Orthorhombic B4NP3 from first principles

This crystal was modelled from B4NAs3 (Pmm2; itself made from BAs by substitution) by replacing As by P.

Method
We optimised the atoms and lattice with plane-wave PBE in GPAW, keeping the symmetry. We then ran the hybrid B3LYP (PySCF) and r2SCAN (VASP) on the result. For comparison we relaxed it with the machine-learned potential PET-MAD-S 1.6+D3(BJ).

Computing times, on virtual CPUs of a shared server
Method | k-points | One run
PBE (GPAW) | 8×4×6 | 1.9 min on 2 CPUs
r2SCAN (VASP) | 8×4×6 | not given
B3LYP (PySCF) | 4×2×3 | not given
PET-MAD-S 1.6+D3(BJ) | n/a | under 1 s on 1 CPU
One run is the wall time to compute the 8-atom cell from scratch, at fixed geometry with those k-points, plus any analysis of its bands, orbitals and charges, which differs between methods.

The formation energy's elemental references include orthorhombic P.

Structure
data_B4NP3
_symmetry_space_group_name_H-M 'Pmm2'
_symmetry_Int_Tables_number 25
_cell_length_a 3.075
_cell_length_b 6.169
_cell_length_c 4.322
_cell_angle_alpha 90
_cell_angle_beta 90
_cell_angle_gamma 90
loop_
_atom_site_label
_atom_site_fract_x
_atom_site_fract_y
_atom_site_fract_z
B1 0 0.5 0.2289
B2 0 0 0.305
B3 0.5 0.2135 0.7278
N1 0.5 0 0.5131
P1 0 0.234 0.0012
P2 0.5 0.5 0.495

Stability
At 0 K, PBE in the program VASP finds no imaginary vibration at the zone centre.

Properties
Band gap (eV): PBE gives 0.70, B3LYP gives 2.37, r2SCAN gives 0.91
Formation energy (eV/atom): PBE gives −0.321, PET-MAD-S 1.6+D3(BJ) gives −0.423
Volume per atom (Å³): PBE gives 10.25, PET-MAD-S 1.6+D3(BJ) gives 10.08
Bulk modulus (GPa): PET-MAD-S 1.6+D3(BJ) gives 191
Harmonic-mean electron mass (m_e): PBE gives 0.386, r2SCAN gives 0.378
Harmonic-mean hole mass (m_e): PBE gives 0.30, r2SCAN gives 0.29

In PBE the gap is direct; the valence edge is mainly P p and B p. The tight-binding model GFN1-xTB disagrees on the harmonic-mean electron mass, giving 0.666 m_e.